Relaxed structures: Ba3Mg6Pt3Ag2Au

Biaxial strain was applied to Ba3Mg6Pt3Ag2Au in the (010) plane. Positive strain is tensile. Indices refer to the conventional cell of the ordered crystal (Fmm2). On the tetragonal axes of the simpler crystal in which Ag and Au aren't told apart, (010) is of the type {110}. The atoms and the rest of the lattice relaxed, so that the only stress is the imposed one.

Ba3Mg6Pt3Ag2Au (Fmm2), relaxed in r2SCAN:
{"group": "Fmm2", "cell": {"a": 6.283, "b": 18.9, "c": 12.293}, "sites": [["Ag", "8c", 0, 0.1674, 0.1141], ["Au", "4a", 0, 0, 0.6183], ["Ba", "4a", 0, 0, 0.0001], ["Ba", "8c", 0, 0.165, 0.4988], ["Mg", "8b", 0.25, 0.25, 0.2625], ["Mg", "16e", 0.2483, 0.0824, 0.7602], ["Pt", "4a", 0, 0, 0.3843], ["Pt", "8c", 0, 0.1662, 0.8835]]}

Ba3Mg6Pt3Ag2Au (Fmm2), -3% biaxial strain in the (010) plane, relaxed in r2SCAN:
{"group": "Fmm2", "cell": {"a": 6.094, "b": 19.506, "c": 11.927}, "sites": [["Ag", "8c", 0, 0.1672, 0.116], ["Au", "4a", 0, 0, 0.6192], ["Ba", "4a", 0, 0, 0.0008], ["Ba", "8c", 0, 0.1652, 0.4992], ["Mg", "8b", 0.25, 0.25, 0.2616], ["Mg", "16e", 0.2486, 0.0822, 0.7596], ["Pt", "4a", 0, 0, 0.384], ["Pt", "8c", 0, 0.1661, 0.8826]]}

Ba3Mg6Pt3Ag2Au (Fmm2), -3% biaxial strain in the (010) plane, relaxed in PBEsol:
{"group": "Fmm2", "cell": {"a": 6.034, "b": 19.315, "c": 11.821}, "sites": [["Ag", "8c", 0, 0.1672, 0.8839], ["Au", "4a", 0, 0, 0.382], ["Ba", "4a", 0, 0, 0.0003], ["Ba", "8c", 0, 0.1654, 0.5017], ["Mg", "8b", 0.25, 0.25, 0.239], ["Mg", "16e", 0.2487, 0.0824, 0.241], ["Pt", "4a", 0, 0, 0.6139], ["Pt", "8c", 0, 0.1661, 0.1146]]}

Ba3Mg6Pt3Ag2Au (Fmm2), -1.5% biaxial strain in the (010) plane, relaxed in r2SCAN:
{"group": "Fmm2", "cell": {"a": 6.189, "b": 19.181, "c": 12.111}, "sites": [["Ag", "8c", 0, 0.1673, 0.1149], ["Au", "4a", 0, 0, 0.6186], ["Ba", "4a", 0, 0, 0.0005], ["Ba", "8c", 0, 0.1651, 0.499], ["Mg", "8b", 0.25, 0.25, 0.262], ["Mg", "16e", 0.2484, 0.0823, 0.7599], ["Pt", "4a", 0, 0, 0.3843], ["Pt", "8c", 0, 0.1661, 0.8832]]}

Ba3Mg6Pt3Ag2Au (Fmm2), -1.5% biaxial strain in the (010) plane, relaxed in PBEsol:
{"group": "Fmm2", "cell": {"a": 6.127, "b": 18.986, "c": 12.003}, "sites": [["Ag", "8c", 0, 0.1673, 0.885], ["Au", "4a", 0, 0, 0.3829], ["Ba", "4a", 0, 0, 0.0006], ["Ba", "8c", 0, 0.1653, 0.5019], ["Mg", "8b", 0.25, 0.25, 0.2386], ["Mg", "16e", 0.2486, 0.0825, 0.2408], ["Pt", "4a", 0, 0, 0.6133], ["Pt", "8c", 0, 0.1661, 0.1139]]}

Ba3Mg6Pt3Ag2Au (Fmm2), +1.5% biaxial strain in the (010) plane, relaxed in r2SCAN:
{"group": "Fmm2", "cell": {"a": 6.377, "b": 18.622, "c": 12.48}, "sites": [["Ag", "8c", 0, 0.1675, 0.8864], ["Au", "4a", 0, 0, 0.3815], ["Ba", "4a", 0, 0, 0.0005], ["Ba", "8c", 0, 0.1648, 0.5016], ["Mg", "8b", 0.25, 0.25, 0.2369], ["Mg", "16e", 0.248, 0.0825, 0.2395], ["Pt", "4a", 0, 0, 0.6162], ["Pt", "8c", 0, 0.1662, 0.1164]]}

Ba3Mg6Pt3Ag2Au (Fmm2), +1.5% biaxial strain in the (010) plane, relaxed in PBEsol:
{"group": "Fmm2", "cell": {"a": 6.314, "b": 18.424, "c": 12.369}, "sites": [["Ag", "8c", 0, 0.1675, 0.1134], ["Au", "4a", 0, 0, 0.6163], ["Ba", "4a", 0, 0, 0.9984], ["Ba", "8c", 0, 0.1651, 0.4974], ["Mg", "8b", 0.25, 0.25, 0.2623], ["Mg", "16e", 0.2483, 0.0826, 0.7598], ["Pt", "4a", 0, 0, 0.3871], ["Pt", "8c", 0, 0.1662, 0.8868]]}

Ba3Mg6Pt3Ag2Au (Fmm2), +3% biaxial strain in the (010) plane, relaxed in r2SCAN:
{"group": "Fmm2", "cell": {"a": 6.471, "b": 18.391, "c": 12.664}, "sites": [["Ag", "8c", 0, 0.1677, 0.8867], ["Au", "4a", 0, 0, 0.3806], ["Ba", "4a", 0, 0, 0.001], ["Ba", "8c", 0, 0.1645, 0.5021], ["Mg", "8b", 0.25, 0.25, 0.2362], ["Mg", "16e", 0.2477, 0.0826, 0.2391], ["Pt", "4a", 0, 0, 0.6175], ["Pt", "8c", 0, 0.1663, 0.1167]]}

Ba3Mg6Pt3Ag2Au (Fmm2), +3% biaxial strain in the (010) plane, relaxed in PBEsol:
{"group": "Fmm2", "cell": {"a": 6.407, "b": 18.199, "c": 12.552}, "sites": [["Ag", "8c", 0, 0.1675, 0.8871], ["Au", "4a", 0, 0, 0.3836], ["Ba", "4a", 0, 0, 0.0021], ["Ba", "8c", 0, 0.1649, 0.5031], ["Mg", "8b", 0.25, 0.25, 0.2371], ["Mg", "16e", 0.248, 0.0826, 0.2397], ["Pt", "4a", 0, 0, 0.6133], ["Pt", "8c", 0, 0.1662, 0.1132]]}

Ba3Mg6Pt3Ag2Au (Fmm2), +3% biaxial strain in the (010) plane, other dimensions held, relaxed in r2SCAN:
{"group": "Fmm2", "cell": {"a": 6.471, "b": 18.899, "c": 12.664}, "sites": [["Ag", "8c", 0, 0.1676, 0.8876], ["Au", "4a", 0, 0, 0.3808], ["Ba", "4a", 0, 0, 0.0003], ["Ba", "8c", 0, 0.1642, 0.5017], ["Mg", "8b", 0.25, 0.25, 0.2355], ["Mg", "16e", 0.2475, 0.0824, 0.2384], ["Pt", "4a", 0, 0, 0.6183], ["Pt", "8c", 0, 0.1662, 0.118]]}

Ba3Mg6Pt3Ag2Au (Fmm2), +3% biaxial strain in the (010) plane, other dimensions held, relaxed in PBEsol:
{"group": "Fmm2", "cell": {"a": 6.407, "b": 18.699, "c": 12.552}, "sites": [["Ag", "8c", 0, 0.1675, 0.8878], ["Au", "4a", 0, 0, 0.384], ["Ba", "4a", 0, 0, 0.0016], ["Ba", "8c", 0, 0.1647, 0.5028], ["Mg", "8b", 0.25, 0.25, 0.2364], ["Mg", "16e", 0.2479, 0.0824, 0.2391], ["Pt", "4a", 0, 0, 0.6139], ["Pt", "8c", 0, 0.1662, 0.1144]]}
